Relaxed structures: ZrGeO4

Biaxial strain was applied to ZrGeO4 in the (100) plane. Positive strain is tensile. Indices refer to the conventional cell of the ordered crystal (Pmn21). The atoms and the rest of the lattice relaxed, so that the only stress is the imposed one.

ZrGeO4 (Pmn21), relaxed in MS2 (VASP):
{"group": "Pmn2_1", "cell": {"a": 3.103, "b": 9.35, "c": 4.631}, "sites": [["Ge", "2a", 0, 0.1121, 0.0037], ["O", "2a", 0, 0.2586, 0.2822], ["O", "2a", 0, 0.4655, 0.6968], ["O", "2a", 0, 0.7962, 0.3209], ["O", "2a", 0, 0.9788, 0.696], ["Zr", "2a", 0, 0.6386, 0.0004]]}

ZrGeO4 (Pmn21), -1.5% biaxial strain in the (100) plane, relaxed in r2SCAN (VASP):
{"group": "Pmn2_1", "cell": {"a": 3.132, "b": 9.193, "c": 4.544}, "sites": [["Ge", "2a", 0, 0.1115, 0.0041], ["O", "2a", 0, 0.257, 0.2801], ["O", "2a", 0, 0.465, 0.6949], ["O", "2a", 0, 0.797, 0.3222], ["O", "2a", 0, 0.9789, 0.7003], ["Zr", "2a", 0, 0.6394, 0.9984]]}

ZrGeO4 (Pmn21), -1.5% biaxial strain in the (100) plane, relaxed in PBE (Quantum ESPRESSO):
{"group": "Pmn2_1", "cell": {"a": 3.157, "b": 9.268, "c": 4.596}, "sites": [["Ge", "2a", 0, 0.1125, 0.0045], ["O", "2a", 0, 0.2588, 0.2815], ["O", "2a", 0, 0.4653, 0.6926], ["O", "2a", 0, 0.7954, 0.3215], ["O", "2a", 0, 0.9787, 0.7006], ["Zr", "2a", 0, 0.6385, 0.9993]]}

ZrGeO4 (Pmn21), -1.5% biaxial strain in the (100) plane, relaxed in MS2 (VASP):
{"group": "Pmn2_1", "cell": {"a": 3.138, "b": 9.214, "c": 4.562}, "sites": [["Ge", "2a", 0, 0.1121, 0.004], ["O", "2a", 0, 0.2589, 0.2817], ["O", "2a", 0, 0.465, 0.6957], ["O", "2a", 0, 0.7962, 0.3212], ["O", "2a", 0, 0.9784, 0.698], ["Zr", "2a", 0, 0.6385, 0.9995]]}

ZrGeO4 (Pmn21), +1.5% biaxial strain in the (100) plane, relaxed in r2SCAN (VASP):
{"group": "Pmn2_1", "cell": {"a": 3.064, "b": 9.473, "c": 4.682}, "sites": [["Ge", "2a", 0, 0.1116, 0.0033], ["O", "2a", 0, 0.2569, 0.2813], ["O", "2a", 0, 0.4656, 0.6977], ["O", "2a", 0, 0.7974, 0.3216], ["O", "2a", 0, 0.9789, 0.6957], ["Zr", "2a", 0, 0.6395, 0.0004]]}

ZrGeO4 (Pmn21), +1.5% biaxial strain in the (100) plane, relaxed in PBE (Quantum ESPRESSO):
{"group": "Pmn2_1", "cell": {"a": 3.088, "b": 9.55, "c": 4.736}, "sites": [["Ge", "2a", 0, 0.1127, 0.004], ["O", "2a", 0, 0.2591, 0.2837], ["O", "2a", 0, 0.4657, 0.6953], ["O", "2a", 0, 0.7958, 0.3212], ["O", "2a", 0, 0.9786, 0.6947], ["Zr", "2a", 0, 0.6385, 0.0011]]}

ZrGeO4 (Pmn21), +1.5% biaxial strain in the (100) plane, relaxed in MS2 (VASP):
{"group": "Pmn2_1", "cell": {"a": 3.07, "b": 9.494, "c": 4.701}, "sites": [["Ge", "2a", 0, 0.1123, 0.0037], ["O", "2a", 0, 0.2586, 0.283], ["O", "2a", 0, 0.4658, 0.6973], ["O", "2a", 0, 0.7964, 0.3208], ["O", "2a", 0, 0.9787, 0.6941], ["Zr", "2a", 0, 0.6387, 0.0011]]}

ZrGeO4 (Pmn21), +3% biaxial strain in the (100) plane, relaxed in r2SCAN (VASP):
{"group": "Pmn2_1", "cell": {"a": 3.036, "b": 9.613, "c": 4.751}, "sites": [["Ge", "2a", 0, 0.1118, 0.0033], ["O", "2a", 0, 0.2573, 0.2826], ["O", "2a", 0, 0.4656, 0.698], ["O", "2a", 0, 0.7978, 0.3219], ["O", "2a", 0, 0.9785, 0.6929], ["Zr", "2a", 0, 0.6395, 0.0012]]}

ZrGeO4 (Pmn21), +3% biaxial strain in the (100) plane, relaxed in PBE (Quantum ESPRESSO):
{"group": "Pmn2_1", "cell": {"a": 3.06, "b": 9.691, "c": 4.806}, "sites": [["Ge", "2a", 0, 0.1131, 0.0043], ["O", "2a", 0, 0.2598, 0.2854], ["O", "2a", 0, 0.4657, 0.6959], ["O", "2a", 0, 0.796, 0.3215], ["O", "2a", 0, 0.978, 0.6911], ["Zr", "2a", 0, 0.6384, 0.0018]]}

ZrGeO4 (Pmn21), +3% biaxial strain in the (100) plane, relaxed in MS2 (VASP):
{"group": "Pmn2_1", "cell": {"a": 3.042, "b": 9.635, "c": 4.77}, "sites": [["Ge", "2a", 0, 0.1126, 0.004], ["O", "2a", 0, 0.2589, 0.2842], ["O", "2a", 0, 0.466, 0.6972], ["O", "2a", 0, 0.7966, 0.3211], ["O", "2a", 0, 0.9782, 0.6917], ["Zr", "2a", 0, 0.6387, 0.0017]]}

ZrGeO4 (Pmn21), +3% biaxial strain in the (100) plane, other dimensions held, relaxed in r2SCAN (VASP):
{"group": "Pmn2_1", "cell": {"a": 3.096, "b": 9.613, "c": 4.751}, "sites": [["Ge", "2a", 0, 0.1119, 0.0045], ["O", "2a", 0, 0.2574, 0.2828], ["O", "2a", 0, 0.4649, 0.6922], ["O", "2a", 0, 0.7976, 0.3229], ["O", "2a", 0, 0.9783, 0.6964], ["Zr", "2a", 0, 0.6399, 0.0011]]}

ZrGeO4 (Pmn21), +3% biaxial strain in the (100) plane, other dimensions held, relaxed in PBE (Quantum ESPRESSO):
{"group": "Pmn2_1", "cell": {"a": 3.12, "b": 9.691, "c": 4.806}, "sites": [["Ge", "2a", 0, 0.1131, 0.0056], ["O", "2a", 0, 0.2598, 0.2852], ["O", "2a", 0, 0.4648, 0.69], ["O", "2a", 0, 0.7959, 0.3222], ["O", "2a", 0, 0.9778, 0.6949], ["Zr", "2a", 0, 0.639, 0.0021]]}

ZrGeO4 (Pmn21), +3% biaxial strain in the (100) plane, other dimensions held, relaxed in MS2 (VASP):
{"group": "Pmn2_1", "cell": {"a": 3.103, "b": 9.635, "c": 4.77}, "sites": [["Ge", "2a", 0, 0.1126, 0.0052], ["O", "2a", 0, 0.2591, 0.2843], ["O", "2a", 0, 0.4651, 0.6914], ["O", "2a", 0, 0.7966, 0.3221], ["O", "2a", 0, 0.9779, 0.6949], ["Zr", "2a", 0, 0.6392, 0.002]]}
